Computed properties of CsSnBrI2 (P4/mmm)

The starting structure is that of CsSnI3 (Pm-3m), with 1/3 of the I replaced by Br in one ordered arrangement.

The geometry is from PBEsol (GPAW, 550 eV cutoff) under symmetry constraints. Single-point runs followed with the hybrid HSE06 (VASP) and LAK (VASP). Values from the machine-learned potential PET-OMAD-S follow a separate relaxation.

Computing times, on virtual CPUs of a shared server
Method | k-points | One run
PBEsol (GPAW) | 4×4×4 | 48 s on 2 CPUs
LAK (VASP) | 4×4×4 | not given
HSE06 (VASP) | 2×2×2 | not given
PET-OMAD-S | n/a | under 1 s on 1 CPU
One run is the wall time to compute the 5-atom cell from scratch, at fixed geometry with those k-points, plus any analysis of its bands, orbitals and charges, which differs between methods.

A machine-learned potential finds that this structure, once disturbed, distorts and gains at least 12 meV per atom. Spin-orbit coupling is left out of the properties listed below, though the crystal holds I. The formation energy's elemental references include the Br2 molecule and the I2 molecule.

The crystal is tetragonal (P4/mmm). Its primitive cell in POSCAR format:
CsSnBrI2
1.0
6.18 0 0
0 6.18 0
0 0 5.7522
Br Sn I Cs
1 1 2 1
Direct
0 0 0.5
0 0 0
0.5 0 0
0 0.5 0
0.5 0.5 0.5

Sn has 2 Br at 2.88 and 4 I at 3.09 Å.

At 0 K, PBEsol finds it unstable, with imaginary vibration at the zone centre (down to 63i cm⁻¹).

Property | Method and value
Band gap (eV) | PBEsol gives 0.09, HSE06 gives 0.68, LAK gives 0.35
Formation energy (eV/atom) | PBEsol gives −1.196, PET-OMAD-S gives −1.162
Volume per atom (Å³) | PBEsol gives 43.94, PET-OMAD-S gives 43.19
Bulk modulus (GPa) | PBEsol gives 19, PET-OMAD-S gives 18
Harmonic-mean electron mass (m_e) | LAK gives 0.067
Harmonic-mean hole mass (m_e) | LAK gives 0.04
Shear modulus (GPa) | PBEsol gives 9, PET-OMAD-S gives 8

The PBEsol gap is so narrow that the bands may be crossed or inverted.